Relaxed structures: Hf3Te4

Biaxial strain was applied to Hf3Te4 in the (0001) plane. Positive strain is tensile. The atoms and the rest of the lattice relaxed, so that the only stress is the imposed one.

Hf3Te4 (R-3m), -1.5% biaxial strain in the (0001) plane, relaxed in PBE+D3(BJ) (VASP):
{"group": "R-3m", "cell": {"a": 3.686, "c": 46.847}, "sites": [["Hf", "3b", 0, 0, 0.5], ["Hf", "6c", 0, 0, 0.3584], ["Te", "6c", 0, 0, 0.0649], ["Te", "6c", 0, 0, 0.2069]]}

Hf3Te4 (R-3m), -0.75% biaxial strain in the (0001) plane, relaxed in PBE+D3(BJ) (VASP):
{"group": "R-3m", "cell": {"a": 3.714, "c": 46.638}, "sites": [["Hf", "3b", 0, 0, 0.5], ["Hf", "6c", 0, 0, 0.3584], ["Te", "6c", 0, 0, 0.0648], ["Te", "6c", 0, 0, 0.2068]]}

Hf3Te4 (R-3m), +0.75% biaxial strain in the (0001) plane, relaxed in PBE+D3(BJ) (VASP):
{"group": "R-3m", "cell": {"a": 3.77, "c": 46.329}, "sites": [["Hf", "3b", 0, 0, 0.5], ["Hf", "6c", 0, 0, 0.3585], ["Te", "6c", 0, 0, 0.0644], ["Te", "6c", 0, 0, 0.2064]]}

Hf3Te4 (R-3m), +1.5% biaxial strain in the (0001) plane, relaxed in PBE+D3(BJ) (VASP):
{"group": "R-3m", "cell": {"a": 3.798, "c": 46.188}, "sites": [["Hf", "3b", 0, 0, 0.5], ["Hf", "6c", 0, 0, 0.3585], ["Te", "6c", 0, 0, 0.0642], ["Te", "6c", 0, 0, 0.2063]]}

Hf3Te4 (R-3m), +1.5% biaxial strain in the (0001) plane, other dimensions held, relaxed in PBE+D3(BJ) (VASP):
{"group": "R-3m", "cell": {"a": 3.798, "c": 46.477}, "sites": [["Hf", "3b", 0, 0, 0.5], ["Hf", "6c", 0, 0, 0.3585], ["Te", "6c", 0, 0, 0.0639], ["Te", "6c", 0, 0, 0.2061]]}
